Relaxed structures: Ti3Ta3C4Si2

Biaxial strain was applied to Ti3Ta3C4Si2 in the (10-10) plane. Positive strain is tensile. The atoms and the rest of the lattice relaxed, so that the only stress is the imposed one.

Ti3Ta3C4Si2 (P3m1), relaxed in PBEsol (VASP):
{"group": "P3m1", "cell": {"a": 3.093, "c": 17.683}, "sites": [["C", "1b", "1/3", "2/3", 0.0737], ["C", "1b", "1/3", "2/3", 0.4232], ["C", "1c", "2/3", "1/3", 0.5716], ["C", "1c", "2/3", "1/3", 0.9321], ["Si", "1a", 0, 0, 0.2475], ["Si", "1a", 0, 0, 0.7521], ["Ta", "1a", 0, 0, 0.4973], ["Ta", "1b", "1/3", "2/3", 0.6403], ["Ta", "1b", "1/3", "2/3", 0.8639], ["Ti", "1a", 0, 0, 0.0023], ["Ti", "1c", "2/3", "1/3", 0.1359], ["Ti", "1c", "2/3", "1/3", 0.36]]}

Ti3Ta3C4Si2 (P3m1), +1.5% biaxial strain in the (10-10) plane, relaxed in PBEsol (VASP):
{"group": "Cm", "cell": {"a": 5.289, "b": 3.14, "c": 17.948, "beta": 90.08}, "sites": [["C", "2a", 0.1655, 0.5, 0.5714], ["C", "2a", 0.1661, 0.5, 0.932], ["C", "2a", 0.3341, 0, 0.0733], ["C", "2a", 0.3356, 0, 0.4241], ["Si", "2a", 0.0053, 0, 0.2477], ["Si", "2a", 0.4937, 0.5, 0.7521], ["Ta", "2a", 0.0017, 0, 0.4973], ["Ta", "2a", 0.3285, 0, 0.6402], ["Ta", "2a", 0.3302, 0, 0.8644], ["Ti", "2a", 0.0001, 0, 0.0018], ["Ti", "2a", 0.1687, 0.5, 0.1348], ["Ti", "2a", 0.1705, 0.5, 0.361]]}

Ti3Ta3C4Si2 (P3m1), +3% biaxial strain in the (10-10) plane, relaxed in PBEsol (VASP):
{"group": "Cm", "cell": {"a": 5.223, "b": 3.186, "c": 18.213, "beta": 90.17}, "sites": [["C", "2a", 0.1618, 0.5, 0.5753], ["C", "2a", 0.1652, 0.5, 0.927], ["C", "2a", 0.3345, 0, 0.0679], ["C", "2a", 0.3357, 0, 0.4288], ["Si", "2a", 0.0121, 0, 0.2477], ["Si", "2a", 0.4899, 0.5, 0.7522], ["Ta", "2a", 0.173, 0.5, 0.135], ["Ta", "2a", 0.1771, 0.5, 0.3599], ["Ta", "2a", 0.4964, 0.5, 0.503], ["Ti", "2a", 0.3256, 0, 0.6383], ["Ti", "2a", 0.3291, 0, 0.8662], ["Ti", "2a", 0.4996, 0.5, 0.9986]]}

Ti3Ta3C4Si2 (P3m1), +4.5% biaxial strain in the (10-10) plane, relaxed in PBEsol (VASP):
{"group": "Cm", "cell": {"a": 5.167, "b": 3.232, "c": 18.479, "beta": 90.24}, "sites": [["C", "2a", 0.1596, 0.5, 0.5744], ["C", "2a", 0.1646, 0.5, 0.9275], ["C", "2a", 0.3349, 0, 0.0682], ["C", "2a", 0.3367, 0, 0.4288], ["Si", "2a", 0.0168, 0, 0.2476], ["Si", "2a", 0.4866, 0.5, 0.7521], ["Ta", "2a", 0.1755, 0.5, 0.1346], ["Ta", "2a", 0.1811, 0.5, 0.3601], ["Ta", "2a", 0.4954, 0.5, 0.5028], ["Ti", "2a", 0.3226, 0, 0.6372], ["Ti", "2a", 0.3271, 0, 0.8674], ["Ti", "2a", 0.4992, 0.5, 0.9993]]}

Ti3Ta3C4Si2 (P3m1), +4.5% biaxial strain in the (10-10) plane, other dimensions held, relaxed in PBEsol (VASP):
{"group": "Cm", "cell": {"a": 5.358, "b": 3.232, "c": 18.479, "beta": 90.0}, "sites": [["C", "2a", 0.1656, 0.5, 0.4275], ["C", "2a", 0.1671, 0.5, 0.07], ["C", "2a", 0.3334, 0, 0.9287], ["C", "2a", 0.3362, 0, 0.5726], ["Si", "2a", 0.0036, 0, 0.7516], ["Si", "2a", 0.4936, 0.5, 0.2486], ["Ta", "2a", 0.0018, 0, 0.5003], ["Ta", "2a", 0.3284, 0, 0.3616], ["Ta", "2a", 0.3304, 0, 0.1352], ["Ti", "2a", 0.0004, 0, 0.0005], ["Ti", "2a", 0.1682, 0.5, 0.8692], ["Ti", "2a", 0.1713, 0.5, 0.6342]]}
